Relaxed structures: EuCrO4

Films of EuCrO4 with (110) faces were cut to different thicknesses. Each has the bulk's composition, and bare surfaces. The in-plane lattice was held at the bulk's, and all atoms relaxed.

EuCrO4 (I41/amd), spin-polarized, relaxed in PBEsol:
{"group": "I4_1/amd", "origin": 2, "cell": {"a": 7.293, "c": 6.303}, "sites": [["Cr", "4a", 0, 0.25, 0.875], ["Eu", "4b", 0, 0.25, 0.375], ["O", "16h", 0, 0.0702, 0.7119]]}

EuCrO4 (I41/amd), spin-polarized, relaxed in r2SCAN:
{"group": "I4_1/amd", "origin": 2, "cell": {"a": 7.328, "c": 6.371}, "sites": [["Cr", "4a", 0, 0.25, 0.875], ["Eu", "4b", 0, 0.25, 0.375], ["O", "16h", 0, 0.071, 0.7138]]}

The (110) surface of EuCrO4 (I41/amd), 5.2 Å film, spin-polarized, relaxed in PBEsol:
12
Lattice="6.0433 0.0001 0 -2.757 5.3778 0 0 0 17.4333" pbc="T T F"
O 1.27 0.527 6.444
O 2.017 4.851 6.444
Cr 0 0 7.333
Eu 1.643 2.689 7.563
O -0.339 1.384 8.262
O 3.626 3.994 8.262
O 2.682 1.384 9.172
O 0.604 3.994 9.172
Eu -1.379 2.689 9.871
Cr 3.022 0 10.1
O 4.291 0.527 10.989
O -1.005 4.851 10.989

The (110) surface of EuCrO4 (I41/amd), 5.2 Å film, spin-polarized, relaxed in r2SCAN:
12
Lattice="6.083 0.0161 0 -2.7609 5.4204 0 0 0 17.4333" pbc="T T F"
O 1.273 0.505 6.444
O 2.049 4.932 6.444
Cr 0 0 7.331
Eu 1.661 2.718 7.541
O -0.33 1.384 8.257
O 3.652 4.052 8.257
O 2.712 1.392 9.176
O 0.611 4.044 9.176
Eu -1.38 2.71 9.892
Cr 3.041 0.008 10.102
O 4.315 0.513 10.989
O -0.993 4.924 10.989

The (110) surface of EuCrO4 (I41/amd), 7.7 Å film, spin-polarized, relaxed in PBEsol:
18
Lattice="6.0433 0.0001 0 -2.757 5.3778 0 0 0 20.0117" pbc="T T F"
O 1.268 0.518 6.452
O 2.018 4.86 6.452
Cr 0 0 7.348
Eu 1.643 2.689 7.56
O -0.331 1.364 8.279
O 3.618 4.014 8.279
O 2.765 1.385 9.085
O 0.522 3.993 9.085
Cr 3.022 0 10.006
Eu -1.379 2.689 10.006
O 4.372 0.403 10.927
O -1.085 4.975 10.927
O 0.278 2.361 11.733
O 3.008 3.016 11.733
Eu 0 0 12.452
Cr 1.643 2.689 12.664
O 1.761 1.324 13.559
O 1.525 4.054 13.559

The (110) surface of EuCrO4 (I41/amd), 7.7 Å film, spin-polarized, relaxed in r2SCAN:
18
Lattice="6.083 0.0161 0 -2.7609 5.4204 0 0 0 20.0117" pbc="T T F"
O 1.264 0.496 6.426
O 2.059 4.941 6.426
Cr 0 0 7.323
Eu 1.661 2.718 7.56
O -0.331 1.356 8.249
O 3.653 4.08 8.249
O 2.794 1.415 9.083
O 0.529 4.022 9.083
Cr 3.041 0.008 10.006
Eu -1.38 2.71 10.006
O 4.406 0.429 10.929
O -1.084 5.007 10.929
O 0.303 2.394 11.762
O 3.019 3.043 11.762
Eu 0 0 12.452
Cr 1.661 2.718 12.689
O 1.796 1.368 13.586
O 1.526 4.069 13.586

The (110) surface of EuCrO4 (I41/amd), 10.3 Å film, spin-polarized, relaxed in PBEsol:
24
Lattice="6.0433 0.0001 0 -2.757 5.3778 0 0 0 22.5902" pbc="T T F"
O 1.268 0.52 6.45
O 2.019 4.858 6.45
Cr 0 0 7.345
Eu 1.643 2.689 7.564
O -0.335 1.364 8.273
O 3.622 4.014 8.273
O 2.758 1.379 9.093
O 0.529 3.999 9.093
Cr 3.022 0 10.019
Eu -1.379 2.689 10.008
O 4.35 0.404 10.944
O -1.064 4.974 10.944
O 0.315 2.285 11.646
O 2.972 3.093 11.646
Eu 0 0 12.582
Cr 1.643 2.689 12.572
O 1.907 1.31 13.497
O 1.379 4.068 13.497
O 5 1.325 14.317
O -1.714 4.053 14.317
Eu 3.022 0 15.026
Cr -1.379 2.689 15.245
O 3.397 2.169 16.14
O -0.111 3.208 16.14

The (110) surface of EuCrO4 (I41/amd), 10.3 Å film, spin-polarized, relaxed in r2SCAN:
24
Lattice="6.083 0.0161 0 -2.7609 5.4204 0 0 0 22.5902" pbc="T T F"
O 1.264 0.498 6.426
O 2.058 4.939 6.426
Cr 0 0 7.324
Eu 1.661 2.718 7.546
O -0.334 1.357 8.248
O 3.656 4.079 8.248
O 2.786 1.394 9.076
O 0.536 4.042 9.076
Cr 3.041 0.008 10.003
Eu -1.38 2.71 10.024
O 4.374 0.411 10.933
O -1.052 5.025 10.933
O 0.328 2.315 11.657
O 2.994 3.122 11.657
Eu 0 0 12.566
Cr 1.661 2.718 12.587
O 1.917 1.332 13.514
O 1.405 4.104 13.514
O 5.037 1.369 14.342
O -1.715 4.068 14.342
Eu 3.041 0.008 15.044
Cr -1.38 2.71 15.266
O 3.439 2.228 16.164
O -0.117 3.208 16.164
